Relaxed structures: CoTeO3

In CoTeO3, a fraction x of the Co atoms was replaced by Zn. Every composition used one cell of 20 atoms with 4 of these sites, and the atoms and the lattice relaxed.

CoTeO3 (Pnma), spin-polarized, not the ground state, relaxed in HSE06 (our DFT code):
{"group": "Pnma", "cell": {"a": 6.017, "b": 7.522, "c": 5.352}, "sites": [["Co", "4a", 0, 0, 0], ["O", "4c", 0.0518, 0.75, 0.165], ["O", "8d", 0.1835, 0.5657, 0.6312], ["Te", "4c", 0.0087, 0.25, 0.4874]]}

CoTeO3 (Pnma), spin-polarized, not the ground state, relaxed in PBEsol (our DFT code):
{"group": "Pnma", "cell": {"a": 5.976, "b": 7.294, "c": 5.271}, "sites": [["Co", "4a", 0, 0, 0], ["O", "4c", 0.0465, 0.75, 0.1562], ["O", "8d", 0.1837, 0.5591, 0.6355], ["Te", "4c", 0.0242, 0.25, 0.4831]]}

CoTeO3 (Pnma), spin-polarized, not the ground state, relaxed in r2SCAN (our DFT code):
{"group": "Pnma", "cell": {"a": 6.016, "b": 7.475, "c": 5.349}, "sites": [["Co", "4a", 0, 0, 0], ["O", "4c", 0.0487, 0.75, 0.1618], ["O", "8d", 0.1861, 0.5635, 0.6299], ["Te", "4c", 0.0103, 0.25, 0.4864]]}

CoTeO3 (Pnma), spin-polarized, not the ground state, relaxed in N12 (VASP):
{"group": "Pnma", "cell": {"a": 5.944, "b": 7.344, "c": 5.28}, "sites": [["Co", "4a", 0, 0, 0], ["O", "4c", 0.0483, 0.75, 0.1585], ["O", "8d", 0.1846, 0.5621, 0.6328], ["Te", "4c", 0.0189, 0.25, 0.4857]]}

CoTeO3 (Pnma), spin-polarized, not the ground state, relaxed in r2SCAN+rVV10 (our DFT code):
{"group": "Pnma", "cell": {"a": 5.988, "b": 7.429, "c": 5.317}, "sites": [["Co", "4a", 0, 0, 0], ["O", "4c", 0.048, 0.75, 0.1614], ["O", "8d", 0.1846, 0.5627, 0.6319], ["Te", "4c", 0.014, 0.25, 0.4852]]}

CoTeO3 (Pnma), spin-polarized, not the ground state, relaxed in PBE0 (our DFT code):
{"group": "Pnma", "cell": {"a": 6.015, "b": 7.525, "c": 5.35}, "sites": [["Co", "4a", 0, 0, 0], ["O", "4c", 0.0517, 0.75, 0.1649], ["O", "8d", 0.1836, 0.5657, 0.6313], ["Te", "4c", 0.0085, 0.25, 0.4873]]}

ZnCo3Te4O12 (P-1), spin-polarized, not the ground state, relaxed in PBEsol (our DFT code):
{"group": "P-1", "cell": {"a": 5.292, "b": 5.984, "c": 7.321, "alpha": 90.05, "beta": 90.2, "gamma": 90.13}, "sites": [["Co", "1b", 0, 0, 0.5], ["Co", "1e", 0.5, 0.5, 0], ["Co", "1h", 0.5, 0.5, 0.5], ["O", "2i", 0.1347, 0.6841, 0.5601], ["O", "2i", 0.1401, 0.6797, 0.9408], ["O", "2i", 0.1568, 0.9507, 0.2533], ["O", "2i", 0.3426, 0.4524, 0.2493], ["O", "2i", 0.3651, 0.183, 0.9368], ["O", "2i", 0.3662, 0.1834, 0.5575], ["Te", "2i", 0.0165, 0.4762, 0.7499], ["Te", "2i", 0.486, 0.9761, 0.7472], ["Zn", "1a", 0, 0, 0]]}

ZnCo3Te4O12 (P-1), spin-polarized, not the ground state, relaxed in r2SCAN (our DFT code):
{"group": "P-1", "cell": {"a": 5.354, "b": 6.014, "c": 7.499, "alpha": 89.85, "beta": 89.87, "gamma": 89.99}, "sites": [["Co", "1b", 0, 0, 0.5], ["Co", "1e", 0.5, 0.5, 0], ["Co", "1h", 0.5, 0.5, 0.5], ["O", "2i", 0.1298, 0.6865, 0.4358], ["O", "2i", 0.1316, 0.6853, 0.0632], ["O", "2i", 0.1613, 0.9495, 0.7483], ["O", "2i", 0.3377, 0.4503, 0.7502], ["O", "2i", 0.3706, 0.187, 0.0663], ["O", "2i", 0.3708, 0.1861, 0.4376], ["Te", "2i", 0.0139, 0.4905, 0.25], ["Te", "2i", 0.4881, 0.9905, 0.2518], ["Zn", "1a", 0, 0, 0]]}

ZnCo3Te4O12 (P-1), spin-polarized, not the ground state, relaxed in N12 (VASP):
{"group": "P-1", "cell": {"a": 5.293, "b": 5.951, "c": 7.381, "alpha": 90.12, "beta": 90.13, "gamma": 90.07}, "sites": [["Co", "1b", 0, 0, 0.5], ["Co", "1e", 0.5, 0.5, 0], ["Co", "1h", 0.5, 0.5, 0.5], ["O", "2i", 0.1321, 0.6853, 0.5627], ["O", "2i", 0.1371, 0.6815, 0.9374], ["O", "2i", 0.1588, 0.9496, 0.2527], ["O", "2i", 0.3408, 0.4505, 0.2493], ["O", "2i", 0.3664, 0.1841, 0.9338], ["O", "2i", 0.3688, 0.1846, 0.5603], ["Te", "2i", 0.0143, 0.4822, 0.7496], ["Te", "2i", 0.4876, 0.982, 0.747], ["Zn", "1a", 0, 0, 0]]}

ZnCo3Te4O12 (P-1), spin-polarized, not the ground state, relaxed in r2SCAN+rVV10 (our DFT code):
{"group": "P-1", "cell": {"a": 5.32, "b": 5.989, "c": 7.451, "alpha": 90.12, "beta": 90.14, "gamma": 90.02}, "sites": [["Co", "1b", 0, 0, 0.5], ["Co", "1e", 0.5, 0.5, 0], ["Co", "1h", 0.5, 0.5, 0.5], ["O", "2i", 0.1318, 0.685, 0.5634], ["O", "2i", 0.134, 0.6834, 0.9377], ["O", "2i", 0.1608, 0.9503, 0.2515], ["O", "2i", 0.3382, 0.4511, 0.2498], ["O", "2i", 0.3682, 0.1851, 0.9346], ["O", "2i", 0.3689, 0.1845, 0.5616], ["Te", "2i", 0.015, 0.4867, 0.7501], ["Te", "2i", 0.487, 0.9866, 0.7483], ["Zn", "1a", 0, 0, 0]]}

ZnCoTe2O6 (P21/c), spin-polarized, relaxed in PBEsol (our DFT code):
{"group": "P2_1/c", "cell": {"a": 5.314, "b": 5.993, "c": 9.038, "beta": 125.66}, "sites": [["Co", "2d", 0.5, 0, 0.5], ["O", "4e", 0.0961, 0.0499, 0.254], ["O", "4e", 0.1948, 0.6795, 0.057], ["O", "4e", 0.4301, 0.1836, 0.0644], ["Te", "4e", 0.2608, 0.0235, 0.747], ["Zn", "2a", 0, 0, 0]]}

ZnCoTe2O6 (P21/c), spin-polarized, relaxed in r2SCAN (our DFT code):
{"group": "P2_1/c", "cell": {"a": 5.361, "b": 6.011, "c": 9.22, "beta": 125.33}, "sites": [["Co", "2d", 0.5, 0, 0.5], ["O", "4e", 0.09, 0.0514, 0.252], ["O", "4e", 0.1924, 0.6855, 0.062], ["O", "4e", 0.4379, 0.1875, 0.067], ["Te", "4e", 0.2602, 0.0087, 0.7481], ["Zn", "2a", 0, 0, 0]]}

ZnCoTe2O6 (P21/c), spin-polarized, relaxed in N12 (VASP):
{"group": "P2_1/c", "cell": {"a": 5.311, "b": 5.959, "c": 9.101, "beta": 125.49}, "sites": [["Co", "2d", 0.5, 0, 0.5], ["O", "4e", 0.0937, 0.0511, 0.2534], ["O", "4e", 0.195, 0.6816, 0.0603], ["O", "4e", 0.4343, 0.1849, 0.0669], ["Te", "4e", 0.2596, 0.0171, 0.7472], ["Zn", "2a", 0, 0, 0]]}

ZnCoTe2O6 (P21/c), spin-polarized, relaxed in r2SCAN+rVV10 (our DFT code):
{"group": "P2_1/c", "cell": {"a": 5.324, "b": 5.988, "c": 9.156, "beta": 125.31}, "sites": [["Co", "2d", 0.5, 0, 0.5], ["O", "4e", 0.0905, 0.0506, 0.2518], ["O", "4e", 0.1941, 0.6834, 0.0612], ["O", "4e", 0.4346, 0.1856, 0.0661], ["Te", "4e", 0.2614, 0.0128, 0.7481], ["Zn", "2a", 0, 0, 0]]}

ZnCoTe2O6 (P21/c), spin-polarized, relaxed in PBE0 (our DFT code):
{"group": "P2_1/c", "cell": {"a": 5.371, "b": 6.008, "c": 9.252, "beta": 125.3}, "sites": [["Co", "2d", 0.5, 0, 0.5], ["O", "4e", 0.0859, 0.0536, 0.251], ["O", "4e", 0.1944, 0.6839, 0.0643], ["O", "4e", 0.4394, 0.1857, 0.0683], ["Te", "4e", 0.2598, 0.0071, 0.7486], ["Zn", "2a", 0, 0, 0]]}

Zn3CoTe4O12 (P-1), spin-polarized, relaxed in PBEsol (our DFT code):
{"group": "P-1", "cell": {"a": 5.332, "b": 5.99, "c": 7.383, "alpha": 89.8, "beta": 89.88, "gamma": 89.86}, "sites": [["Co", "1b", 0, 0, 0.5], ["O", "2i", 0.1325, 0.6832, 0.4374], ["O", "2i", 0.1369, 0.6796, 0.0617], ["O", "2i", 0.1595, 0.9484, 0.7457], ["O", "2i", 0.3411, 0.4466, 0.7502], ["O", "2i", 0.361, 0.1803, 0.0649], ["O", "2i", 0.3625, 0.1804, 0.4416], ["Te", "2i", 0.0104, 0.4773, 0.2503], ["Te", "2i", 0.4861, 0.9776, 0.2535], ["Zn", "1a", 0, 0, 0], ["Zn", "1e", 0.5, 0.5, 0], ["Zn", "1h", 0.5, 0.5, 0.5]]}

Zn3CoTe4O12 (P-1), spin-polarized, relaxed in r2SCAN (our DFT code):
{"group": "P-1", "cell": {"a": 5.372, "b": 6.005, "c": 7.551, "alpha": 89.76, "beta": 89.91, "gamma": 89.98}, "sites": [["Co", "1b", 0, 0, 0.5], ["O", "2i", 0.128, 0.6878, 0.4341], ["O", "2i", 0.1284, 0.6874, 0.0649], ["O", "2i", 0.1629, 0.9473, 0.7476], ["O", "2i", 0.3383, 0.4465, 0.7499], ["O", "2i", 0.3699, 0.1864, 0.4373], ["O", "2i", 0.3706, 0.1878, 0.0668], ["Te", "2i", 0.01, 0.4928, 0.2501], ["Te", "2i", 0.4877, 0.9929, 0.2522], ["Zn", "1a", 0, 0, 0], ["Zn", "1e", 0.5, 0.5, 0], ["Zn", "1h", 0.5, 0.5, 0.5]]}

Zn3CoTe4O12 (P-1), spin-polarized, relaxed in N12 (VASP):
{"group": "P-1", "cell": {"a": 5.33, "b": 5.957, "c": 7.455, "alpha": 89.73, "beta": 89.93, "gamma": 89.95}, "sites": [["Co", "1b", 0, 0, 0.5], ["O", "2i", 0.1305, 0.685, 0.4352], ["O", "2i", 0.1338, 0.6826, 0.065], ["O", "2i", 0.161, 0.9472, 0.7465], ["O", "2i", 0.3396, 0.4466, 0.7502], ["O", "2i", 0.3644, 0.183, 0.0677], ["O", "2i", 0.3659, 0.1827, 0.4389], ["Te", "2i", 0.01, 0.4843, 0.2507], ["Te", "2i", 0.4875, 0.9846, 0.2536], ["Zn", "1a", 0, 0, 0], ["Zn", "1e", 0.5, 0.5, 0], ["Zn", "1h", 0.5, 0.5, 0.5]]}

Zn3CoTe4O12 (P-1), spin-polarized, relaxed in r2SCAN+rVV10 (our DFT code):
{"group": "P-1", "cell": {"a": 5.33, "b": 5.985, "c": 7.499, "alpha": 89.82, "beta": 89.89, "gamma": 89.96}, "sites": [["Co", "1b", 0, 0, 0.5], ["O", "2i", 0.1308, 0.6855, 0.4349], ["O", "2i", 0.132, 0.6844, 0.0641], ["O", "2i", 0.1621, 0.9483, 0.7481], ["O", "2i", 0.339, 0.4473, 0.75], ["O", "2i", 0.3671, 0.185, 0.066], ["O", "2i", 0.3671, 0.1841, 0.4381], ["Te", "2i", 0.0113, 0.4882, 0.25], ["Te", "2i", 0.4864, 0.9883, 0.252], ["Zn", "1a", 0, 0, 0], ["Zn", "1e", 0.5, 0.5, 0], ["Zn", "1h", 0.5, 0.5, 0.5]]}

ZnTeO3 (Pnma), relaxed in HSE06 (our DFT code):
{"group": "Pnma", "cell": {"a": 5.994, "b": 7.586, "c": 5.423}, "sites": [["O", "4c", 0.0563, 0.75, 0.1664], ["O", "8d", 0.1881, 0.567, 0.625], ["Te", "4c", 0.0036, 0.25, 0.4913], ["Zn", "4a", 0, 0, 0]]}

ZnTeO3 (Pnma), relaxed in PBEsol (our DFT code):
{"group": "Pnma", "cell": {"a": 5.987, "b": 7.428, "c": 5.345}, "sites": [["O", "4c", 0.0554, 0.75, 0.1606], ["O", "8d", 0.1803, 0.5631, 0.6372], ["Te", "4c", 0.0214, 0.25, 0.4892], ["Zn", "4a", 0, 0, 0]]}

ZnTeO3 (Pnma), relaxed in r2SCAN (our DFT code):
{"group": "Pnma", "cell": {"a": 5.998, "b": 7.581, "c": 5.386}, "sites": [["O", "4c", 0.0548, 0.75, 0.1628], ["O", "8d", 0.1883, 0.5657, 0.6281], ["Te", "4c", 0.0055, 0.25, 0.4898], ["Zn", "4a", 0, 0, 0]]}

ZnTeO3 (Pnma), relaxed in N12 (VASP):
{"group": "Pnma", "cell": {"a": 5.955, "b": 7.497, "c": 5.35}, "sites": [["O", "4c", 0.0553, 0.75, 0.1619], ["O", "8d", 0.1836, 0.5656, 0.6331], ["Te", "4c", 0.0138, 0.25, 0.4899], ["Zn", "4a", 0, 0, 0]]}

ZnTeO3 (Pnma), relaxed in r2SCAN+rVV10 (our DFT code):
{"group": "Pnma", "cell": {"a": 5.981, "b": 7.524, "c": 5.338}, "sites": [["O", "4c", 0.0538, 0.75, 0.1618], ["O", "8d", 0.1851, 0.5648, 0.6318], ["Te", "4c", 0.0107, 0.25, 0.4884], ["Zn", "4a", 0, 0, 0]]}

ZnTeO3 (Pnma), relaxed in PBE0 (our DFT code):
{"group": "Pnma", "cell": {"a": 5.99, "b": 7.588, "c": 5.421}, "sites": [["O", "4c", 0.0563, 0.75, 0.1663], ["O", "8d", 0.1883, 0.567, 0.625], ["Te", "4c", 0.0034, 0.25, 0.4913], ["Zn", "4a", 0, 0, 0]]}
